Relaxed structures: Hg8SeTe7

Biaxial strain was applied to Hg8SeTe7 in the (001) plane. Positive strain is tensile. The atoms and the rest of the lattice relaxed, so that the only stress is the imposed one.

Hg8SeTe7 (Pmm2), -2.4% biaxial strain in the (001) plane, relaxed in r2SCAN (VASP):
{"group": "Pmm2", "cell": {"a": 4.512, "b": 9.031, "c": 13.459}, "sites": [["Hg", "1a", 0, 0, 0.0041], ["Hg", "1a", 0, 0, 0.5018], ["Hg", "1b", 0, 0.5, 0.0002], ["Hg", "1b", 0, 0.5, 0.4872], ["Hg", "2h", 0.5, 0.2498, 0.748], ["Hg", "2h", 0.5, 0.2581, 0.2558], ["Se", "1d", 0.5, 0.5, 0.3744], ["Te", "1c", 0.5, 0, 0.3755], ["Te", "1c", 0.5, 0, 0.8753], ["Te", "1d", 0.5, 0.5, 0.8745], ["Te", "2g", 0, 0.2531, 0.1288], ["Te", "2g", 0, 0.2553, 0.621]]}

Hg8SeTe7 (Pmm2), -2.4% biaxial strain in the (001) plane, relaxed in PBEsol (VASP):
{"group": "Pmm2", "cell": {"a": 4.472, "b": 8.952, "c": 13.332}, "sites": [["Hg", "1a", 0, 0, 0.0039], ["Hg", "1a", 0, 0, 0.5016], ["Hg", "1b", 0, 0.5, 0.0003], ["Hg", "1b", 0, 0.5, 0.4874], ["Hg", "2h", 0.5, 0.2499, 0.748], ["Hg", "2h", 0.5, 0.2584, 0.2558], ["Se", "1d", 0.5, 0.5, 0.3745], ["Te", "1c", 0.5, 0, 0.3753], ["Te", "1c", 0.5, 0, 0.8753], ["Te", "1d", 0.5, 0.5, 0.8745], ["Te", "2g", 0, 0.2529, 0.1287], ["Te", "2g", 0, 0.2553, 0.6211]]}

Hg8SeTe7 (Pmm2), -1.2% biaxial strain in the (001) plane, relaxed in r2SCAN (VASP):
{"group": "Pmm2", "cell": {"a": 4.568, "b": 9.142, "c": 13.245}, "sites": [["Hg", "1a", 0, 0, 0.0044], ["Hg", "1a", 0, 0, 0.5008], ["Hg", "1b", 0, 0.5, 0], ["Hg", "1b", 0, 0.5, 0.4879], ["Hg", "2h", 0.5, 0.2497, 0.7479], ["Hg", "2h", 0.5, 0.2591, 0.2559], ["Se", "1d", 0.5, 0.5, 0.375], ["Te", "1c", 0.5, 0, 0.3748], ["Te", "1c", 0.5, 0, 0.8755], ["Te", "1d", 0.5, 0.5, 0.8743], ["Te", "2g", 0, 0.2532, 0.129], ["Te", "2g", 0, 0.2544, 0.6208]]}

Hg8SeTe7 (Pmm2), -1.2% biaxial strain in the (001) plane, relaxed in PBEsol (VASP):
{"group": "Pmm2", "cell": {"a": 4.527, "b": 9.062, "c": 13.118}, "sites": [["Hg", "1a", 0, 0, 0.0043], ["Hg", "1a", 0, 0, 0.5006], ["Hg", "1b", 0, 0.5, 0.0001], ["Hg", "1b", 0, 0.5, 0.4882], ["Hg", "2h", 0.5, 0.2497, 0.748], ["Hg", "2h", 0.5, 0.2592, 0.2559], ["Se", "1d", 0.5, 0.5, 0.3751], ["Te", "1c", 0.5, 0, 0.3747], ["Te", "1c", 0.5, 0, 0.8756], ["Te", "1d", 0.5, 0.5, 0.8742], ["Te", "2g", 0, 0.2531, 0.1289], ["Te", "2g", 0, 0.2544, 0.6209]]}

Hg8SeTe7 (Pmm2), +1.2% biaxial strain in the (001) plane, relaxed in r2SCAN (VASP):
{"group": "Pmm2", "cell": {"a": 4.679, "b": 9.364, "c": 12.792}, "sites": [["Hg", "1a", 0, 0, 0.005], ["Hg", "1a", 0, 0, 0.4985], ["Hg", "1b", 0, 0.5, 0.4897], ["Hg", "1b", 0, 0.5, 0.9998], ["Hg", "2h", 0.5, 0.2496, 0.7477], ["Hg", "2h", 0.5, 0.261, 0.2562], ["Se", "1d", 0.5, 0.5, 0.3763], ["Te", "1c", 0.5, 0, 0.3733], ["Te", "1c", 0.5, 0, 0.8759], ["Te", "1d", 0.5, 0.5, 0.8739], ["Te", "2g", 0, 0.2528, 0.6205], ["Te", "2g", 0, 0.2535, 0.1293]]}

Hg8SeTe7 (Pmm2), +1.2% biaxial strain in the (001) plane, relaxed in PBEsol (VASP):
{"group": "Pmm2", "cell": {"a": 4.637, "b": 9.283, "c": 12.667}, "sites": [["Hg", "1a", 0, 0, 0.0047], ["Hg", "1a", 0, 0, 0.4988], ["Hg", "1b", 0, 0.5, 0.4896], ["Hg", "1b", 0, 0.5, 0], ["Hg", "2h", 0.5, 0.2497, 0.7478], ["Hg", "2h", 0.5, 0.2607, 0.2561], ["Se", "1d", 0.5, 0.5, 0.3762], ["Te", "1c", 0.5, 0, 0.3734], ["Te", "1c", 0.5, 0, 0.8758], ["Te", "1d", 0.5, 0.5, 0.874], ["Te", "2g", 0, 0.2529, 0.6207], ["Te", "2g", 0, 0.2532, 0.1292]]}

Hg8SeTe7 (Pmm2), +2.4% biaxial strain in the (001) plane, relaxed in r2SCAN (VASP):
{"group": "Pmm2", "cell": {"a": 4.734, "b": 9.475, "c": 12.566}, "sites": [["Hg", "1a", 0, 0, 0.0054], ["Hg", "1a", 0, 0, 0.4971], ["Hg", "1b", 0, 0.5, 0.4909], ["Hg", "1b", 0, 0.5, 0.9996], ["Hg", "2h", 0.5, 0.2494, 0.7476], ["Hg", "2h", 0.5, 0.2621, 0.2563], ["Se", "1d", 0.5, 0.5, 0.3771], ["Te", "1c", 0.5, 0, 0.3723], ["Te", "1c", 0.5, 0, 0.8761], ["Te", "1d", 0.5, 0.5, 0.8737], ["Te", "2g", 0, 0.252, 0.6203], ["Te", "2g", 0, 0.2537, 0.1296]]}

Hg8SeTe7 (Pmm2), +2.4% biaxial strain in the (001) plane, relaxed in PBEsol (VASP):
{"group": "Pmm2", "cell": {"a": 4.692, "b": 9.393, "c": 12.443}, "sites": [["Hg", "1a", 0, 0, 0.0049], ["Hg", "1a", 0, 0, 0.4977], ["Hg", "1b", 0, 0.5, 0.4904], ["Hg", "1b", 0, 0.5, 0], ["Hg", "2h", 0.5, 0.2497, 0.7477], ["Hg", "2h", 0.5, 0.2616, 0.2562], ["Se", "1d", 0.5, 0.5, 0.3769], ["Te", "1c", 0.5, 0, 0.3726], ["Te", "1c", 0.5, 0, 0.8759], ["Te", "1d", 0.5, 0.5, 0.8739], ["Te", "2g", 0, 0.2522, 0.6205], ["Te", "2g", 0, 0.2532, 0.1294]]}

Hg8SeTe7 (Pmm2), +2.4% biaxial strain in the (001) plane, other dimensions held, relaxed in r2SCAN (VASP):
{"group": "Pmm2", "cell": {"a": 4.734, "b": 9.475, "c": 13.024}, "sites": [["Hg", "1a", 0, 0, 0.0043], ["Hg", "1a", 0, 0, 0.4983], ["Hg", "1b", 0, 0.5, 0.0005], ["Hg", "1b", 0, 0.5, 0.4903], ["Hg", "2h", 0.5, 0.2503, 0.7478], ["Hg", "2h", 0.5, 0.261, 0.256], ["Se", "1d", 0.5, 0.5, 0.3758], ["Te", "1c", 0.5, 0, 0.3736], ["Te", "1c", 0.5, 0, 0.8754], ["Te", "1d", 0.5, 0.5, 0.8744], ["Te", "2g", 0, 0.2525, 0.6206], ["Te", "2g", 0, 0.2532, 0.1293]]}

Hg8SeTe7 (Pmm2), +2.4% biaxial strain in the (001) plane, other dimensions held, relaxed in PBEsol (VASP):
{"group": "Pmm2", "cell": {"a": 4.692, "b": 9.393, "c": 12.897}, "sites": [["Hg", "1a", 0, 0, 0.0041], ["Hg", "1a", 0, 0, 0.4987], ["Hg", "1b", 0, 0.5, 0.0004], ["Hg", "1b", 0, 0.5, 0.4901], ["Hg", "2h", 0.5, 0.2503, 0.7479], ["Hg", "2h", 0.5, 0.2605, 0.2559], ["Se", "1d", 0.5, 0.5, 0.3757], ["Te", "1c", 0.5, 0, 0.3738], ["Te", "1c", 0.5, 0, 0.8755], ["Te", "1d", 0.5, 0.5, 0.8744], ["Te", "2g", 0, 0.2526, 0.6208], ["Te", "2g", 0, 0.253, 0.1291]]}
